Relaxed structures: ZrO2

In ZrO2, one Zr atom in 8 was replaced by Ti or Bi. All runs used one cell of 24 atoms, in which the atoms and the lattice relaxed.

Ti substituting for Zr in ZrO2 (P42/nmc), 1 in 8, relaxed in PBEsol (Quantum ESPRESSO):
{"group": "I-4m2", "cell": {"a": 7.171, "c": 10.146}, "sites": [["O", "8i", 0, 0.2133, 0.8936], ["O", "8i", 0, 0.2155, 0.3925], ["O", "8i", 0, 0.2729, 0.1368], ["O", "8i", 0, 0.2864, 0.6435], ["Ti", "2d", 0, 0.5, 0.75], ["Zr", "2c", 0, 0.5, 0.25], ["Zr", "4e", 0, 0, 0.2478], ["Zr", "8g", 0.2479, 0.2479, 0]]}

Bi substituting for Zr in ZrO2 (P42/nmc), 1 in 8, spin-polarized, relaxed in PBEsol (Quantum ESPRESSO):
{"group": "I-4m2", "cell": {"a": 7.23, "c": 10.484}, "sites": [["Bi", "2d", 0, 0.5, 0.75], ["O", "8i", 0, 0.2366, 0.6433], ["O", "8i", 0, 0.2441, 0.903], ["O", "8i", 0, 0.2487, 0.1524], ["O", "8i", 0, 0.2603, 0.4014], ["Zr", "2c", 0, 0.5, 0.25], ["Zr", "4e", 0, 0, 0.2448], ["Zr", "8g", 0.2486, 0.2486, 0.5]]}
